Trigonal Sr3LuFeO6 from first principles

The starting structure is that of Ca3ScCoO6 (R-3c), with Co replaced by Fe, Ca replaced by Sr, and Sc replaced by Lu. With the Lu_3 pseudopotential, Lu's bonds to O and F come out up to about 1% shorter than in all-electron runs with the same functional, and volumes up to 4% smaller.

VASP relaxed the atoms and the lattice in PBE+U, with PBE PAW potentials (O, Fe_pv, Sr_sv, Lu_3), a 520 eV cutoff, Gaussian smearing of 0.05 eV, U = 5.3 eV on Fe d and 3×3×3 k-points along the computed cell's own vectors. r2SCAN was run once at that geometry, with no U, from the same starting spins. The spins are collinear and spin–orbit coupling is left out, so no moment has an orbital part. An atom's moment is the part within a sphere round it, so the atoms' moments needn't add up to the cell's. In a test, such moments on V to Ni lay typically 0.2 to 0.4 μB from measured ordered moments. In a test, a search of spin orders like the one below ended with antiparallel spins for three in four known antiferromagnets, and with parallel ones for seven in eight ferromagnets.

Computing times, on virtual CPUs of a shared server
Method | k-points | Work | Runs | Total CPU time
PBE+U (VASP) | 3×3×3 | 1 cell of 22 atoms, relaxed | 5 | 38 min
r2SCAN (VASP) | 3×3×3 | 1 cell of 22 atoms, fixed geometry | 1 | 20 min
A total includes any relaxation, mostly from another method's geometry, and further runs for band edges, spin states, other properties or references, whose cells and meshes can differ.

The PBE+U formation energy is against the pure elements, each relaxed by the same method but with no U on Fe. It includes the fitted corrections of Wang et al. (2021) that the Materials Project uses: −0.687 eV for each O and −2.256 eV for each Fe. In a test on known compounds, such values lay typically 0.05 eV per atom from measured enthalpies, and over 0.18 in one case of ten. It doesn't show whether the crystal is stable against other compounds.

The crystal is trigonal (R-3c). Its 22-atom cell in extended XYZ format, in Å:
22
Lattice="4.9402 2.8522 3.7623 -4.9402 2.8522 3.7623 0 -5.7044 3.7623" pbc="T T T"
O 3.326 3.026 5.049
O -3.326 -3.026 6.238
O 4.283 -1.367 6.238
O 0.957 -4.393 5.049
O 0.657 1.485 4.357
O -0.957 4.393 6.238
O -0.957 1.311 6.93
O -1.614 -0.173 4.357
O 0.957 -1.311 4.357
O -0.657 -1.485 6.93
O -4.283 1.367 5.049
O 1.614 0.173 6.93
Fe 0 0 5.643
Fe 0 0 0
Sr 3.138 0.27 4.703
Sr -1.335 -2.852 4.703
Sr -1.802 2.583 4.703
Sr 1.802 -2.583 6.584
Sr 1.335 2.852 6.584
Sr -3.138 -0.27 6.584
Lu 0 0 2.822
Lu 0 0 8.465

Spin moments in μB, in the same order of atoms:
PBE+U: −0.09 −0.09 −0.09 −0.09 0.09 −0.09 0.09 0.09 0.09 0.09 −0.09 0.09 4.23 −4.23 0.00 0.00 0.00 0.00 0.00 0.00 0.00 0.00
r2SCAN: −0.12 −0.12 −0.12 −0.12 0.12 −0.12 0.12 0.12 0.12 0.12 −0.12 0.12 4.06 −4.06 0.00 0.00 0.00 0.00 0.00 0.00 0.00 0.00

Net spin moment of the 22-atom cell: PBE+U gives 0.00 μB, r2SCAN gives 0.00 μB
Formation energy: PBE+U gives −3.043 eV/atom
Volume: PBE+U gives 14.46 Å³ per atom

In PBE+U the state given has antiparallel spins that cancel, and a gap at the computed k-points. Its spins started with sizes of 5 μB on Fe. The crystal was first relaxed from a start with parallel spins, and one other pattern of signs was then tried at that geometry. That lay 2 meV per atom of Fe below the first state, so it was relaxed in its turn and is the one given. The first had parallel spins, with a net moment of 10.00 μB for this cell. So small a difference leaves the true order open. The relaxation kept the symmetry of the atoms and their starting spins. Any distortions of under 0.02 Å were then averaged out.